Crystal record: MnNi5P (P4/mmm)

The starting structure is a calculated one from the Alexandria database (agm002233196).

Structure relaxed by PBEsol in the program VASP. Also run on that structure: TASK (VASP). Relaxed separately: the machine-learned potential MACE-MPA-0.

Computing times, on virtual CPUs of a shared AMD EPYC server
Method | k-points | One run
PBEsol (VASP) | 11×11×6 | not given
TASK (VASP) | 11×11×6 | not given
r2SCAN (VASP) | 11×11×6 | not given
MACE-MPA-0 | n/a | under 1 s on 1 CPU
PBEsol+DMFT (w2dynamics) | 14×14×8 | 28 min on 8 CPUs
One run is the wall time to compute the 7-atom cell from scratch, at fixed geometry with those k-points, plus any analysis of its bands, orbitals and charges, which differs between methods. DMFT's k-points and times are for primitive cells, which can have fewer atoms, and one run covers its bands and all the iterations of its loop.

The formation energy's elemental references include antiferromagnetic fcc Mn and orthorhombic P. The anisotropy is the energy with the spins across an axis, as a mean over such directions, less that with them along it. Here that axis is the crystal's main axis of symmetry. It is the spin-orbit part alone, with no dipolar or shape energy, for a perfectly ordered crystal at 0 K, from the magnetic force theorem on a finer k-mesh than the one listed (in the first method, 18×18×11). In tests on 17 metals, PBEsol gave the measured sign for 16, but came within a factor of two for only 10. TASK is a meta-GGA for band gaps, whose exchange depends strongly on the kinetic energy density, with LDA correlation. Bulk MnNi5P was computed with parallel spins. At its relaxed geometry under PBEsol, one antiparallel start ends about 145 meV per magnetic atom higher, and no other order was tried.

Property | PBEsol | MACE-MPA-0 | TASK
Formation energy (eV/atom) | −0.317 | −0.300 | n/a
Spin moment per atom (μB) | 0.60 | n/a | 0.64
Volume per atom (Å³) | 11.14 | 11.70 | n/a
Magnetocrystalline anisotropy (positive for an easy axis), in meV/atom | −0.008 | n/a | n/a

It has no band gap in PBEsol, and the states at the Fermi level are mainly Ni d. Dynamical mean-field theory (PBEsol+DMFT in w2dynamics; U = 6 eV and J = 0.76 eV on Mn d; U = 8.5 eV and J = 0.93 eV on Ni d; a static U of 2 eV on P p) describes the paramagnet at 600 K. Such results depend on U and J, and some true Mott insulators stay metals. The paramagnet is a metal whose carriers scatter off the localised d electrons of Mn, so no mass enhancement is given. It has unscreened d moments of up to 3.6 μB.

At 0 K, MACE-MPA-0 finds no imaginary vibration in a supercell of 56 atoms.

data_MnNi5P
_symmetry_space_group_name_H-M 'P4/mmm'
_symmetry_Int_Tables_number 123
_cell_length_a 3.553
_cell_length_b 3.553
_cell_length_c 6.175
_cell_angle_alpha 90
_cell_angle_beta 90
_cell_angle_gamma 90
loop_
_atom_site_label
_atom_site_fract_x
_atom_site_fract_y
_atom_site_fract_z
P1 0.5 0.5 0.5
Mn1 0 0 0
Ni1 0.5 0.5 0
Ni2 0 0.5 0.2877